SrCaCl2Br2 (P-1)

SrCaCl2Br2 was derived from SrClBr (P21/m) by replacing 50% of the Sr by Ca in an ordered pattern.

How was it computed?
r2SCAN: meta-GGA DFT (our DFT code), gave the structure
HSE06: hybrid DFT (our DFT code), at the r2SCAN geometry
PBEsol: plane-wave DFT (our DFT code), relaxed for itself

Computing times, on virtual CPUs of a shared AMD EPYC server
Method | k-points | One run
r2SCAN (our DFT code) | 4×4×4 | 2.5 min on 1 CPU
PBEsol (our DFT code) | 4×4×4 | 2.2 min on 1 CPU
OFR2 (VASP) | 4×4×4 | not given
r2SCAN+SOC (our DFT code) | 4×4×4 | 2.3 min on 2 CPUs
HSE06 (our DFT code) | 2×2×2 | 66 s on 1 CPU
RS-DDH (our DFT code) | 2×2×2 | 84 s on 1 CPU
One run is the wall time to compute the 12-atom cell from scratch, at fixed geometry with those k-points, plus any analysis of its bands, orbitals and charges, which differs between methods. One run of RS-DDH (our DFT code) leaves out the run for its permittivity.

The formation energy's elemental references include the Br2 molecule.

What does the calculation predict?
Property | r2SCAN | HSE06 | PBEsol
Band gap (eV) | 5.67 | 6.20 | 4.94
Formation energy (eV/atom) | −2.626 | n/a | −2.373
Volume per atom (Å³) | 30.62 | n/a | 29.52
Mean static permittivity | 6.4 | n/a | 6.7
Bulk modulus (GPa) | n/a | n/a | 24

In r2SCAN the gap is nearly direct in this ordered cell; the valence edge is mainly Br p and Cl p.

What is known of its stability?
At 0 K, r2SCAN finds no imaginary vibration at the zone centre. Its r2SCAN energy of mixing from SrClBr and CaClBr in the P21/m structure is +4 meV/atom.

Where are the atoms?
data_SrCaCl2Br2
_symmetry_space_group_name_H-M 'P-1'
_symmetry_Int_Tables_number 2
_cell_length_a 7.305
_cell_length_b 7.324
_cell_length_c 7.906
_cell_angle_alpha 69.43
_cell_angle_beta 69.48
_cell_angle_gamma 75.93
loop_
_atom_site_label
_atom_site_fract_x
_atom_site_fract_y
_atom_site_fract_z
Cl1 0.2914 0.019 0.9411
Cl2 0.2246 0.4498 0.0721
Br1 0.5291 0.2633 0.4301
Br2 0.0203 0.7851 0.4299
Ca1 0.326 0.0692 0.2662
Sr1 0.177 0.4219 0.7316